ZnHfF6 (Fm-3m)

ZnHfF6 was modelled from NiZrF6 (Fm-3m) by replacing Zr by Hf, then replacing Ni by Zn.

Quantum ESPRESSO relaxed the cell in PBE, with GBRV 1.5 ultrasoft PBE pseudopotentials, cutoffs of 45 Ry for the orbitals and 360 Ry for the density, and Gaussian smearing of 0.1 eV. That geometry also served for r2SCAN (VASP). A copy was also relaxed with the machine-learned potential SevenNet-l3i5.

Computing times, on virtual CPUs of a shared server
Method | k-points | One run
PBE (Quantum ESPRESSO) | 9×9×9 | 2.9 min on 2 CPUs
r2SCAN (VASP) | 9×9×9 | not given
SevenNet-l3i5 | n/a | 1.1 s on 1 CPU
One run is the wall time to compute the 8-atom cell from scratch, at fixed geometry with those k-points, plus any analysis of its bands, orbitals and charges, which differs between methods.

{"space_group": "Fm-3m (No. 225)", "abc_angstrom": [8.125, 8.125, 8.125], "angles": [90, 90, 90], "sites": [["F", "24e", 0, 0, 0.2473], ["Zn", "4b", 0, 0, 0.5], ["Hf", "4a", 0, 0, 0]]}

Hf has 6 F at 2.01 Å; Zn has 6 F at 2.05 Å.

Band gap (eV): PBE gives 6.20, r2SCAN gives 6.90
Formation energy (eV/atom): PBE gives −3.261
Volume per atom (Å³): PBE gives 16.76, SevenNet-l3i5 gives 16.67
Bulk modulus (GPa): SevenNet-l3i5 gives 87
Harmonic-mean electron mass (m_e): PBE gives 0.586, r2SCAN gives 0.595

In PBE the gap is indirect; the valence edge is mainly F p and Zn d.

At 0 K, SevenNet-l3i5 finds a vibration that is very soft or unstable.